Relaxed structures: Fe7GaAl4

In Fe7GaAl4, every Ga atom was replaced by In or Sn. Each began in the structure of Fe7GaAl4, and the atoms and the lattice relaxed within its symmetry.

Fe7GaAl4 (P-3m1), spin-polarized, relaxed in r2SCAN:
{"group": "P-3m1", "cell": {"a": 4.136, "c": 10.193}, "sites": [["Al", "2d", "1/3", "2/3", 0.6695], ["Al", "2d", "1/3", "2/3", 0.9243], ["Fe", "1a", 0, 0, 0], ["Fe", "2c", 0, 0, 0.2373], ["Fe", "2d", "1/3", "2/3", 0.1832], ["Fe", "2d", "1/3", "2/3", 0.4253], ["Ga", "1b", 0, 0, 0.5]]}

Fe7GaAl4 (P-3m1), spin-polarized, relaxed in HSE06:
{"group": "P-3m1", "cell": {"a": 4.197, "c": 10.3}, "sites": [["Al", "2d", "1/3", "2/3", 0.6667], ["Al", "2d", "1/3", "2/3", 0.92], ["Fe", "1a", 0, 0, 0], ["Fe", "2c", 0, 0, 0.2392], ["Fe", "2d", "1/3", "2/3", 0.1821], ["Fe", "2d", "1/3", "2/3", 0.4248], ["Ga", "1b", 0, 0, 0.5]]}

Fe7InAl4 (P-3m1), spin-polarized, relaxed in PBEsol:
{"group": "P-3m1", "cell": {"a": 4.104, "c": 10.284}, "sites": [["Al", "2d", "1/3", "2/3", 0.6675], ["Al", "2d", "1/3", "2/3", 0.9237], ["Fe", "1a", 0, 0, 0], ["Fe", "2c", 0, 0, 0.2303], ["Fe", "2d", "1/3", "2/3", 0.1764], ["Fe", "2d", "1/3", "2/3", 0.4039], ["In", "1b", 0, 0, 0.5]]}

Fe7InAl4 (P-3m1), spin-polarized, relaxed in HSE06:
{"group": "P-3m1", "cell": {"a": 4.264, "c": 10.458}, "sites": [["Al", "2d", "1/3", "2/3", 0.6675], ["Al", "2d", "1/3", "2/3", 0.9205], ["Fe", "1a", 0, 0, 0], ["Fe", "2c", 0, 0, 0.234], ["Fe", "2d", "1/3", "2/3", 0.1756], ["Fe", "2d", "1/3", "2/3", 0.4066], ["In", "1b", 0, 0, 0.5]]}

Fe7SnAl4 (P-3m1), spin-polarized, relaxed in HSE06:
{"group": "P-3m1", "cell": {"a": 4.256, "c": 10.485}, "sites": [["Al", "2d", "1/3", "2/3", 0.6694], ["Al", "2d", "1/3", "2/3", 0.9212], ["Fe", "1a", 0, 0, 0], ["Fe", "2c", 0, 0, 0.2342], ["Fe", "2d", "1/3", "2/3", 0.1779], ["Fe", "2d", "1/3", "2/3", 0.4123], ["Sn", "1b", 0, 0, 0.5]]}

Fe7SnAl4 (P-3m1), held on the lattice of Fe7GaAl4, spin-polarized, relaxed in r2SCAN:
{"group": "P-3m1", "cell": {"a": 4.135, "c": 10.194}, "sites": [["Al", "2d", "1/3", "2/3", 0.6696], ["Al", "2d", "1/3", "2/3", 0.9246], ["Fe", "1a", 0, 0, 0], ["Fe", "2c", 0, 0, 0.2318], ["Fe", "2d", "1/3", "2/3", 0.1774], ["Fe", "2d", "1/3", "2/3", 0.4088], ["Sn", "1b", 0, 0, 0.5]]}

Fe7SnAl4 (P-3m1), held on the lattice of Fe7GaAl4, spin-polarized, relaxed in PBEsol:
{"group": "P-3m1", "cell": {"a": 4.043, "c": 10.088}, "sites": [["Al", "2d", "1/3", "2/3", 0.6681], ["Al", "2d", "1/3", "2/3", 0.9232], ["Fe", "1a", 0, 0, 0], ["Fe", "2c", 0, 0, 0.2333], ["Fe", "2d", "1/3", "2/3", 0.1743], ["Fe", "2d", "1/3", "2/3", 0.4074], ["Sn", "1b", 0, 0, 0.5]]}

Fe7SnAl4 (P-3m1), held on the lattice of Fe7GaAl4, spin-polarized, relaxed in HSE06:
{"group": "P-3m1", "cell": {"a": 4.197, "c": 10.3}, "sites": [["Al", "2d", "1/3", "2/3", 0.669], ["Al", "2d", "1/3", "2/3", 0.9214], ["Fe", "1a", 0, 0, 0], ["Fe", "2c", 0, 0, 0.2345], ["Fe", "2d", "1/3", "2/3", 0.1772], ["Fe", "2d", "1/3", "2/3", 0.4124], ["Sn", "1b", 0, 0, 0.5]]}
